Relaxed structures: YNbO4

In YNbO4, one Y atom in 4 was replaced by Cd, Lu or Pb. All runs used one cell of 24 atoms, in which the atoms and the lattice relaxed.

Cd substituting for Y in YNbO4 (C2/c), 1 in 4, spin-polarized, relaxed in r2SCAN (VASP):
24
Lattice="0.1592 -5.4926 3.782 0.1592 5.4926 3.782 -7.1348 0 0.018" pbc="T T T"
O -2.478 -0.347 0.771
Nb -4.419 1.195 0.957
O -6.361 -0.347 1.142
O -1.093 3.176 2.5
O -4.685 -2.325 2.58
O -4.221 0.307 2.628
Nb -6.125 -1.205 2.844
Y -6.108 4.09 2.844
Y -2.572 -1.402 2.852
O -0.939 0.366 3.019
O -3.994 3.167 3.115
O -0.452 -2.316 3.178
O -2.808 -3.177 4.407
O -6.412 2.357 4.413
O -5.954 -0.364 4.538
Y -0.693 -4.086 4.73
Nb -0.693 1.208 4.73
Cd -4.26 1.415 4.739
O -2.567 -0.364 4.94
O -5.713 -3.177 5.071
O -2.108 2.357 5.065
O -0.446 0.366 6.44
Nb -2.395 -1.205 6.633
O -4.299 0.307 6.849

Cd substituting for Y in YNbO4 (C2/c), 1 in 4, spin-polarized, relaxed in PBEsol (VASP):
24
Lattice="0.1688 -5.4569 3.7845 0.1688 5.4569 3.7845 -7.0408 0 -0.0042" pbc="T T T"
O -2.48 -0.33 0.793
Nb -4.358 1.144 0.943
O -6.236 -0.33 1.094
O -1.072 3.15 2.493
O -4.628 -2.306 2.564
O -4.187 0.299 2.653
Y -2.533 -1.403 2.848
Nb -6.048 -1.158 2.828
Y -6.014 4.054 2.823
O -0.882 0.347 2.99
O -3.92 3.151 3.108
O -0.435 -2.307 3.183
O -2.768 -3.155 4.396
O -6.322 2.341 4.382
O -5.899 -0.354 4.55
Y -0.669 -4.049 4.73
Nb -0.669 1.161 4.73
Cd -4.189 1.428 4.728
O -2.48 -0.354 4.906
O -5.611 -3.155 5.06
O -2.057 2.341 5.074
O -0.457 0.347 6.471
Nb -2.331 -1.158 6.628
O -4.192 0.299 6.803

Lu substituting for Y in YNbO4 (C2/c), 1 in 4, relaxed in r2SCAN (VASP):
24
Lattice="0.1534 -5.4731 3.786 0.1534 5.4731 3.786 -7.0687 0 0.0251" pbc="T T T"
O -2.485 -0.347 0.775
Nb -4.38 1.183 0.962
O -6.274 -0.347 1.15
O -4.637 -2.314 2.501
O -1.102 3.161 2.522
O -4.162 0.37 2.69
Y -2.542 -1.407 2.849
Nb -6.064 -1.185 2.865
Y -6.063 4.066 2.862
O -0.9 0.345 3.028
O -0.435 -2.312 3.164
O -3.969 3.159 3.21
O -2.795 -3.157 4.419
O -6.308 2.293 4.425
O -5.831 -0.352 4.574
Y -0.692 -4.066 4.736
Nb -0.692 1.19 4.736
Lu -4.226 1.407 4.748
O -2.621 -0.352 4.922
O -5.657 -3.157 5.077
O -2.145 2.293 5.071
O -0.483 0.345 6.443
Nb -2.388 -1.185 6.631
O -4.29 0.37 6.807

Lu substituting for Y in YNbO4 (C2/c), 1 in 4, relaxed in PBEsol (VASP):
24
Lattice="0.1585 -5.4379 3.7856 0.1585 5.4379 3.7856 -6.9848 0 0.0123" pbc="T T T"
O -2.477 -0.335 0.792
Nb -4.326 1.147 0.954
O -6.175 -0.335 1.116
O -4.583 -2.301 2.487
O -1.088 3.137 2.513
O -4.132 0.355 2.702
Y -2.507 -1.406 2.844
Nb -5.989 -1.148 2.853
Y -5.986 4.032 2.85
O -0.861 0.333 3.003
O -0.421 -2.301 3.169
O -3.91 3.137 3.207
O -2.758 -3.134 4.406
O -6.23 2.283 4.408
O -5.78 -0.34 4.585
Y -0.675 -4.031 4.734
Nb -0.675 1.153 4.734
Lu -4.167 1.405 4.74
O -2.555 -0.34 4.894
O -5.577 -3.134 5.073
O -2.104 2.283 5.071
O -0.489 0.333 6.464
Nb -2.346 -1.148 6.626
O -4.203 0.355 6.777

Pb substituting for Y in YNbO4 (C2/c), 1 in 4, relaxed in r2SCAN (VASP):
24
Lattice="0.1716 -5.5343 3.8279 0.1716 5.5343 3.8279 -7.0789 0 -0.0078" pbc="T T T"
O -2.473 -0.367 0.788
Nb -4.381 1.184 0.952
O -6.29 -0.367 1.116
O -1.089 3.212 2.519
O -4.638 -2.287 2.584
O -4.179 0.333 2.669
Y -2.518 -1.427 2.873
Nb -6.095 -1.172 2.852
Y -6.074 4.107 2.859
O -0.888 0.362 3.025
O -3.953 3.247 3.148
O -0.423 -2.322 3.221
O -2.78 -3.227 4.427
O -6.365 2.345 4.443
O -5.945 -0.37 4.598
Y -0.67 -4.106 4.784
Nb -0.67 1.127 4.784
Pb -4.21 1.46 4.78
O -2.475 -0.37 4.962
O -5.64 -3.227 5.133
O -2.055 2.345 5.117
O -0.453 0.362 6.543
Nb -2.325 -1.172 6.708
O -4.24 0.333 6.891

Pb substituting for Y in YNbO4 (C2/c), 1 in 4, relaxed in PBEsol (VASP):
24
Lattice="0.1746 -5.4977 3.8233 0.1746 5.4977 3.8233 -7.0086 0 -0.0166" pbc="T T T"
O -2.468 -0.353 0.804
Nb -4.337 1.151 0.945
O -6.206 -0.353 1.087
O -1.078 3.185 2.511
O -4.591 -2.276 2.575
O -4.155 0.318 2.679
Nb -6.032 -1.14 2.84
Y -6.011 4.074 2.847
Y -2.488 -1.424 2.868
O -0.855 0.349 3.001
O -3.908 3.222 3.139
O -0.412 -2.312 3.22
O -2.75 -3.202 4.413
O -6.301 2.337 4.425
O -5.901 -0.36 4.603
Y -0.658 -4.072 4.777
Nb -0.658 1.095 4.777
Pb -4.162 1.463 4.769
O -2.423 -0.36 4.934
O -5.574 -3.202 5.124
O -2.023 2.337 5.113
O -0.46 0.349 6.553
Nb -2.293 -1.14 6.698
O -4.169 0.318 6.859
